Crystal record: Mg3Sn2S3Te2 (R3m)

This crystal was modelled from Pb3Sn2S3Se2 (R3m; itself made from PbS by substitution) by replacing Se by Te, then replacing Pb by Mg.

Structure relaxed by PBEsol in the program VASP. Also run on that structure: the hybrid HSE06 (VASP) and r2SCAN (VASP). Relaxed separately: the machine-learned potential PET-OMAD-S.

Computing times, on virtual CPUs of a shared Intel Xeon server
Method | k-points | One run
PBEsol (VASP) | 9×9×2 | 4.6 min on 1 CPU
r2SCAN (VASP) | 9×9×2 | 5.2 min on 2 CPUs
HSE06 (VASP) | 8×8×2 | 9.2 min on 16 CPUs
PET-OMAD-S | n/a | under 1 s on 1 CPU
One run is the wall time to compute the 10-atom cell from scratch, at fixed geometry with those k-points, plus any analysis of its bands, orbitals and charges, which differs between methods. HSE06 (VASP) takes its exact exchange from every second k-point along each axis.

Spin-orbit coupling is left out of the properties listed below, though the crystal holds Te. The formation energy's elemental references include the S8 molecule.

The crystal is trigonal (R3m). Its primitive cell in extended XYZ format, in Å:
10
Lattice="1.9999 3.464 0.0001 3.9999 0 0.0001 -1.9996 -1.1545 -16.7356" pbc="T T T"
S 4 2.309 -1.906
S 2 1.155 -8.844
S 4 2.309 -11.654
Te 0 0 -5.011
Te 0 0 -14.798
Sn 0 0 -0.037
Sn 4 2.309 -6.99
Mg 2 1.155 -3.114
Mg 0 0 -10.052
Mg 2 1.155 -12.904

Sn has 3 S at 2.96 to 2.97 and 3 Te at 3.04 Å.

Property | Method and value
Band gap (eV) | PBEsol gives 0.31, HSE06 gives 0.73, r2SCAN gives 0.55
Formation energy (eV/atom) | PBEsol gives −0.813, PET-OMAD-S gives −0.830
Volume per atom (Å³) | PBEsol gives 23.19, PET-OMAD-S gives 23.03
Bulk modulus (GPa) | PET-OMAD-S gives 54
Harmonic-mean electron mass (m_e) | PBEsol gives 0.266, r2SCAN gives 0.287
Harmonic-mean hole mass (m_e) | PBEsol gives 0.40, r2SCAN gives 0.43

In PBEsol the gap is indirect; the valence edge is mainly S p, Te p and Sn s; the conduction edge is mainly Sn p and Mg s.

At 0 K, PET-OMAD-S finds no imaginary vibration in a supercell of 40 atoms.